Relaxed structures: Sr3SnO

In Sr3SnO, one Sr atom in 24 was replaced by Ca, Ag or Lu. All runs used one cell of 40 atoms, in which the atoms and the lattice relaxed.

Ca substituting for Sr in Sr3SnO (Pm-3m), 1 in 24, relaxed in r2SCAN:
{"group": "P4/mmm", "cell": {"a": 10.286, "c": 10.237}, "sites": [["Ca", "1a", 0, 0, 0], ["O", "2g", 0, 0, 0.2401], ["O", "2h", 0.5, 0.5, 0.2499], ["O", "4i", 0, 0.5, 0.2493], ["Sn", "4j", 0.249, 0.249, 0], ["Sn", "4k", 0.2491, 0.2491, 0.5], ["Sr", "1b", 0, 0, 0.5], ["Sr", "1c", 0.5, 0.5, 0], ["Sr", "1d", 0.5, 0.5, 0.5], ["Sr", "2e", 0, 0.5, 0.5], ["Sr", "2f", 0, 0.5, 0], ["Sr", "8s", 0, 0.2489, 0.2462], ["Sr", "8t", 0.2495, 0.5, 0.2507]]}

Ca substituting for Sr in Sr3SnO (Pm-3m), 1 in 24, relaxed in PBEsol:
{"group": "P4/mmm", "cell": {"a": 10.179, "c": 10.114}, "sites": [["Ca", "1a", 0, 0, 0], ["O", "2g", 0, 0, 0.2403], ["O", "2h", 0.5, 0.5, 0.25], ["O", "4i", 0, 0.5, 0.2494], ["Sn", "4j", 0.249, 0.249, 0], ["Sn", "4k", 0.249, 0.249, 0.5], ["Sr", "1b", 0, 0, 0.5], ["Sr", "1c", 0.5, 0.5, 0], ["Sr", "1d", 0.5, 0.5, 0.5], ["Sr", "2e", 0, 0.5, 0.5], ["Sr", "2f", 0, 0.5, 0], ["Sr", "8s", 0, 0.249, 0.2464], ["Sr", "8t", 0.2495, 0.5, 0.2506]]}

Ca substituting for Sr in Sr3SnO (Pm-3m), 1 in 24, relaxed in PBE0:
{"group": "P4/mmm", "cell": {"a": 10.275, "c": 10.242}, "sites": [["Ca", "1a", 0, 0, 0], ["O", "2g", 0, 0, 0.2403], ["O", "2h", 0.5, 0.5, 0.2499], ["O", "4i", 0, 0.5, 0.2492], ["Sn", "4j", 0.2491, 0.2491, 0], ["Sn", "4k", 0.249, 0.249, 0.5], ["Sr", "1b", 0, 0, 0.5], ["Sr", "1c", 0.5, 0.5, 0], ["Sr", "1d", 0.5, 0.5, 0.5], ["Sr", "2e", 0, 0.5, 0.5], ["Sr", "2f", 0, 0.5, 0], ["Sr", "8s", 0, 0.2489, 0.2463], ["Sr", "8t", 0.2495, 0.5, 0.2507]]}

Ca substituting for Sr in Sr3SnO (Pm-3m), 1 in 24, relaxed in HSE06:
{"group": "P4/mmm", "cell": {"a": 10.28, "c": 10.247}, "sites": [["Ca", "1a", 0, 0, 0], ["O", "2g", 0, 0, 0.2402], ["O", "2h", 0.5, 0.5, 0.2499], ["O", "4i", 0, 0.5, 0.2492], ["Sn", "4j", 0.2491, 0.2491, 0], ["Sn", "4k", 0.249, 0.249, 0.5], ["Sr", "1b", 0, 0, 0.5], ["Sr", "1c", 0.5, 0.5, 0], ["Sr", "1d", 0.5, 0.5, 0.5], ["Sr", "2e", 0, 0.5, 0.5], ["Sr", "2f", 0, 0.5, 0], ["Sr", "8s", 0, 0.2489, 0.2463], ["Sr", "8t", 0.2495, 0.5, 0.2507]]}

Ag substituting for Sr in Sr3SnO (Pm-3m), 1 in 24, relaxed in r2SCAN:
{"group": "Pmm2", "cell": {"a": 10.258, "b": 10.313, "c": 10.276}, "sites": [["Ag", "1b", 0, 0.5, 0.6073], ["O", "2g", 0, 0.2339, 0.7527], ["O", "2g", 0, 0.2503, 0.2509], ["O", "2h", 0.5, 0.2495, 0.2553], ["O", "2h", 0.5, 0.253, 0.7532], ["Sn", "2e", 0.2536, 0, 0.5015], ["Sn", "2e", 0.2538, 0, 0.0025], ["Sn", "2f", 0.2555, 0.5, 0.5015], ["Sn", "2f", 0.2589, 0.5, 0.0124], ["Sr", "1a", 0, 0, 0.2248], ["Sr", "1a", 0, 0, 0.7787], ["Sr", "1b", 0, 0.5, 0.2731], ["Sr", "1c", 0.5, 0, 0.2543], ["Sr", "1c", 0.5, 0, 0.7541], ["Sr", "1d", 0.5, 0.5, 0.2548], ["Sr", "1d", 0.5, 0.5, 0.7591], ["Sr", "2g", 0, 0.2213, 0.5034], ["Sr", "2g", 0, 0.2832, 0.9927], ["Sr", "2h", 0.5, 0.2468, 0.5062], ["Sr", "2h", 0.5, 0.2481, 0.0012], ["Sr", "4i", 0.2392, 0.2666, 0.7506], ["Sr", "4i", 0.2493, 0.2485, 0.2503]]}

Ag substituting for Sr in Sr3SnO (Pm-3m), 1 in 24, relaxed in PBEsol:
{"group": "Pmm2", "cell": {"a": 10.157, "b": 10.197, "c": 10.161}, "sites": [["Ag", "1b", 0, 0.5, 0.6109], ["O", "2g", 0, 0.2346, 0.7526], ["O", "2g", 0, 0.2503, 0.2503], ["O", "2h", 0.5, 0.2495, 0.2553], ["O", "2h", 0.5, 0.2529, 0.753], ["Sn", "2e", 0.254, 0, 0.5017], ["Sn", "2e", 0.254, 0, 0.002], ["Sn", "2f", 0.2551, 0.5, 0.5014], ["Sn", "2f", 0.2598, 0.5, 0.0128], ["Sr", "1a", 0, 0, 0.2238], ["Sr", "1a", 0, 0, 0.7791], ["Sr", "1b", 0, 0.5, 0.2746], ["Sr", "1c", 0.5, 0, 0.2544], ["Sr", "1c", 0.5, 0, 0.7538], ["Sr", "1d", 0.5, 0.5, 0.2554], ["Sr", "1d", 0.5, 0.5, 0.7594], ["Sr", "2g", 0, 0.2212, 0.5029], ["Sr", "2g", 0, 0.2844, 0.9929], ["Sr", "2h", 0.5, 0.2469, 0.5061], ["Sr", "2h", 0.5, 0.2479, 0.0013], ["Sr", "4i", 0.2394, 0.2668, 0.7501], ["Sr", "4i", 0.2493, 0.2483, 0.25]]}

Ag substituting for Sr in Sr3SnO (Pm-3m), 1 in 24, relaxed in HSE06:
{"group": "Pmm2", "cell": {"a": 10.262, "b": 10.313, "c": 10.281}, "sites": [["Ag", "1b", 0, 0.5, 0.6116], ["O", "2g", 0, 0.2331, 0.7527], ["O", "2g", 0, 0.2503, 0.2513], ["O", "2h", 0.5, 0.2495, 0.2552], ["O", "2h", 0.5, 0.253, 0.753], ["Sn", "2e", 0.2538, 0, 0.5014], ["Sn", "2e", 0.2542, 0, 0.0025], ["Sn", "2f", 0.2555, 0.5, 0.5019], ["Sn", "2f", 0.2586, 0.5, 0.0123], ["Sr", "1a", 0, 0, 0.2253], ["Sr", "1a", 0, 0, 0.7781], ["Sr", "1b", 0, 0.5, 0.2723], ["Sr", "1c", 0.5, 0, 0.2542], ["Sr", "1c", 0.5, 0, 0.7539], ["Sr", "1d", 0.5, 0.5, 0.2541], ["Sr", "1d", 0.5, 0.5, 0.7582], ["Sr", "2g", 0, 0.2213, 0.5032], ["Sr", "2g", 0, 0.2829, 0.9923], ["Sr", "2h", 0.5, 0.2473, 0.5061], ["Sr", "2h", 0.5, 0.2484, 0.0008], ["Sr", "4i", 0.2392, 0.2655, 0.7506], ["Sr", "4i", 0.2494, 0.2487, 0.2502]]}

Lu substituting for Sr in Sr3SnO (Pm-3m), 1 in 24, relaxed in r2SCAN:
{"group": "P4/mmm", "cell": {"a": 10.262, "c": 10.233}, "sites": [["Lu", "1a", 0, 0, 0], ["O", "2g", 0, 0, 0.2198], ["O", "2h", 0.5, 0.5, 0.2493], ["O", "4i", 0, 0.5, 0.249], ["Sn", "4j", 0.2455, 0.2455, 0], ["Sn", "4k", 0.2475, 0.2475, 0.5], ["Sr", "1b", 0, 0, 0.5], ["Sr", "1c", 0.5, 0.5, 0], ["Sr", "1d", 0.5, 0.5, 0.5], ["Sr", "2e", 0, 0.5, 0.5], ["Sr", "2f", 0, 0.5, 0], ["Sr", "8s", 0, 0.2506, 0.2447], ["Sr", "8t", 0.2492, 0.5, 0.2511]]}

Lu substituting for Sr in Sr3SnO (Pm-3m), 1 in 24, relaxed in PBEsol:
{"group": "P4/mmm", "cell": {"a": 10.158, "c": 10.128}, "sites": [["Lu", "1a", 0, 0, 0], ["O", "2g", 0, 0, 0.2208], ["O", "2h", 0.5, 0.5, 0.2492], ["O", "4i", 0, 0.5, 0.2492], ["Sn", "4j", 0.2453, 0.2453, 0], ["Sn", "4k", 0.2477, 0.2477, 0.5], ["Sr", "1b", 0, 0, 0.5], ["Sr", "1c", 0.5, 0.5, 0], ["Sr", "1d", 0.5, 0.5, 0.5], ["Sr", "2e", 0, 0.5, 0.5], ["Sr", "2f", 0, 0.5, 0], ["Sr", "8s", 0, 0.2506, 0.2451], ["Sr", "8t", 0.2492, 0.5, 0.2511]]}

Lu substituting for Sr in Sr3SnO (Pm-3m), 1 in 24, relaxed in HSE06:
{"group": "P4/mmm", "cell": {"a": 10.26, "c": 10.238}, "sites": [["Lu", "1a", 0, 0, 0], ["O", "2g", 0, 0, 0.2196], ["O", "2h", 0.5, 0.5, 0.2491], ["O", "4i", 0, 0.5, 0.2488], ["Sn", "4j", 0.2455, 0.2455, 0], ["Sn", "4k", 0.2474, 0.2474, 0.5], ["Sr", "1b", 0, 0, 0.5], ["Sr", "1c", 0.5, 0.5, 0], ["Sr", "1d", 0.5, 0.5, 0.5], ["Sr", "2e", 0, 0.5, 0.5], ["Sr", "2f", 0, 0.5, 0], ["Sr", "8s", 0, 0.2509, 0.245], ["Sr", "8t", 0.2493, 0.5, 0.251]]}
